Trigonal TaMoS2Te2 from first principles

TaMoS2Te2 was derived from WMoS2Te2 (R3m; itself made from WS2 by substitution) by replacing W by Ta.

Structure relaxed by r2SCAN+D3(BJ) in the program VASP.

Computing times, on virtual CPUs of a shared Intel Xeon server
Method | k-points | One run
r2SCAN+D3(BJ) (VASP) | 13×13×13 | not given
TASK (VASP) | 13×13×13 | not given
PBEsol+DMFT (w2dynamics) | 12×12×12 | 12 min on 8 CPUs
One run is the wall time to compute the 6-atom cell from scratch, at fixed geometry with those k-points, plus any analysis of its bands, orbitals and charges, which differs between methods. DMFT's k-points and times are for primitive cells, which can have fewer atoms, and one run covers its bands and all the iterations of its loop.

The formation energy's elemental references include the S8 molecule. The density of states is a broadened average over interpolated bands, and can be 20% or more from the value at the Fermi level itself.

{"space_group": "R3m (No. 160, hexagonal axes)", "abc_angstrom": [3.429, 3.429, 39.597], "angles": [90, 90, 120], "sites": [["S", "3a", 0, 0, 0.2863], ["S", "3a", 0, 0, 0.8787], ["Mo", "3a", 0, 0, 0.5092], ["Te", "3a", 0, 0, 0.3721], ["Te", "3a", 0, 0, 0.7955], ["Ta", "3a", 0, 0, 0.9895]]}

Method | Formation energy (eV/atom) | Volume per atom (Å³) | Density of states at E_F (states/eV per atom)
r2SCAN+D3(BJ) | −0.685 | 22.40 | 0.53

It has no band gap in r2SCAN+D3(BJ). Dynamical mean-field theory (PBEsol+DMFT in w2dynamics; U = 3.2 eV and J = 0.53 eV on Mo d; a static U of 3 eV on S p and 2 eV on Te p) describes the paramagnet at 600 K. Such results depend on U and J, and some true Mott insulators stay metals. The paramagnet is a Fermi liquid. It has a mass enhancement of 1.0 and no large unscreened d moment.